Relaxed structures: InTe

Hydrostatic pressure was applied to InTe. The atoms and the lattice relaxed at each pressure.

InTe (Fm-3m), relaxed in PW91 (Quantum ESPRESSO):
{"group": "Fm-3m", "cell": {"a": 6.276}, "sites": [["In", "4a", 0, 0, 0], ["Te", "4b", 0, 0, 0.5]]}

InTe (Fm-3m), relaxed in PBE (SIESTA):
{"group": "Fm-3m", "cell": {"a": 6.311}, "sites": [["In", "4a", 0, 0, 0], ["Te", "4b", 0, 0, 0.5]]}

InTe (Fm-3m), at 2 GPa, relaxed in PBEsol (our DFT code):
{"group": "Fm-3m", "cell": {"a": 6.082}, "sites": [["In", "4a", 0, 0, 0], ["Te", "4b", 0, 0, 0.5]]}

InTe (Fm-3m), at 2 GPa, relaxed in PW91 (Quantum ESPRESSO):
{"group": "Fm-3m", "cell": {"a": 6.184}, "sites": [["In", "4a", 0, 0, 0], ["Te", "4b", 0, 0, 0.5]]}

InTe (Fm-3m), at 2 GPa, relaxed in PBE (SIESTA):
{"group": "Fm-3m", "cell": {"a": 6.219}, "sites": [["In", "4a", 0, 0, 0], ["Te", "4b", 0, 0, 0.5]]}

InTe (Fm-3m), at 4 GPa, relaxed in PBEsol (our DFT code):
{"group": "Fm-3m", "cell": {"a": 6.018}, "sites": [["In", "4a", 0, 0, 0], ["Te", "4b", 0, 0, 0.5]]}

InTe (Fm-3m), at 4 GPa, relaxed in PW91 (Quantum ESPRESSO):
{"group": "Fm-3m", "cell": {"a": 6.11}, "sites": [["In", "4a", 0, 0, 0], ["Te", "4b", 0, 0, 0.5]]}

InTe (Fm-3m), at 4 GPa, relaxed in r2SCAN (our DFT code):
{"group": "Fm-3m", "cell": {"a": 6.081}, "sites": [["In", "4a", 0, 0, 0], ["Te", "4b", 0, 0, 0.5]]}

InTe (Fm-3m), at 4 GPa, relaxed in PBE (SIESTA):
{"group": "Fm-3m", "cell": {"a": 6.143}, "sites": [["In", "4a", 0, 0, 0], ["Te", "4b", 0, 0, 0.5]]}

InTe (Fm-3m), at 6 GPa, relaxed in PW91 (Quantum ESPRESSO):
{"group": "Fm-3m", "cell": {"a": 6.047}, "sites": [["In", "4a", 0, 0, 0], ["Te", "4b", 0, 0, 0.5]]}

InTe (Fm-3m), at 6 GPa, relaxed in PBE (SIESTA):
{"group": "Fm-3m", "cell": {"a": 6.079}, "sites": [["In", "4a", 0, 0, 0], ["Te", "4b", 0, 0, 0.5]]}

InTe (Fm-3m), at 8 GPa, relaxed in PBEsol (our DFT code):
{"group": "Fm-3m", "cell": {"a": 5.916}, "sites": [["In", "4a", 0, 0, 0], ["Te", "4b", 0, 0, 0.5]]}

InTe (Fm-3m), at 8 GPa, relaxed in PW91 (Quantum ESPRESSO):
{"group": "Fm-3m", "cell": {"a": 5.993}, "sites": [["In", "4a", 0, 0, 0], ["Te", "4b", 0, 0, 0.5]]}

InTe (Fm-3m), at 8 GPa, relaxed in r2SCAN (our DFT code):
{"group": "Fm-3m", "cell": {"a": 5.972}, "sites": [["In", "4a", 0, 0, 0], ["Te", "4b", 0, 0, 0.5]]}

InTe (Fm-3m), at 8 GPa, relaxed in PBE (SIESTA):
{"group": "Fm-3m", "cell": {"a": 6.028}, "sites": [["In", "4a", 0, 0, 0], ["Te", "4b", 0, 0, 0.5]]}
